Relaxed structures: MgAg

In MgAg, every Ag atom was replaced by Sc, Pd or Au. Each began in the structure of MgAg, and the atoms and the lattice relaxed within its symmetry.

MgAg (Pm-3m), relaxed in r2SCAN (GPAW):
{"group": "Pm-3m", "cell": {"a": 3.308}, "sites": [["Ag", "1a", 0, 0, 0], ["Mg", "1b", 0.5, 0.5, 0.5]]}

MgSc (Pm-3m), relaxed in PBEsol (VASP):
{"group": "Pm-3m", "cell": {"a": 3.564}, "sites": [["Mg", "1b", 0.5, 0.5, 0.5], ["Sc", "1a", 0, 0, 0]]}

MgPd (Pm-3m), relaxed in PBEsol (VASP):
{"group": "Pm-3m", "cell": {"a": 3.142}, "sites": [["Mg", "1b", 0.5, 0.5, 0.5], ["Pd", "1a", 0, 0, 0]]}

MgAu (Pm-3m), relaxed in r2SCAN (GPAW):
{"group": "Pm-3m", "cell": {"a": 3.276}, "sites": [["Au", "1a", 0, 0, 0], ["Mg", "1b", 0.5, 0.5, 0.5]]}

MgAu (Pm-3m), relaxed in PW91 (SIESTA):
{"group": "Pm-3m", "cell": {"a": 3.291}, "sites": [["Au", "1a", 0, 0, 0], ["Mg", "1b", 0.5, 0.5, 0.5]]}

MgSc (Pm-3m), held on the lattice of MgAg, relaxed in PBEsol (VASP):
{"group": "Pm-3m", "cell": {"a": 3.283}, "sites": [["Mg", "1b", 0.5, 0.5, 0.5], ["Sc", "1a", 0, 0, 0]]}

MgSc (Pm-3m), held on the lattice of MgAg, relaxed in PBE (Quantum ESPRESSO):
{"group": "Pm-3m", "cell": {"a": 3.334}, "sites": [["Mg", "1b", 0.5, 0.5, 0.5], ["Sc", "1a", 0, 0, 0]]}

MgSc (Pm-3m), held on the lattice of MgAg, relaxed in r2SCAN (GPAW):
{"group": "Pm-3m", "cell": {"a": 3.308}, "sites": [["Mg", "1b", 0.5, 0.5, 0.5], ["Sc", "1a", 0, 0, 0]]}
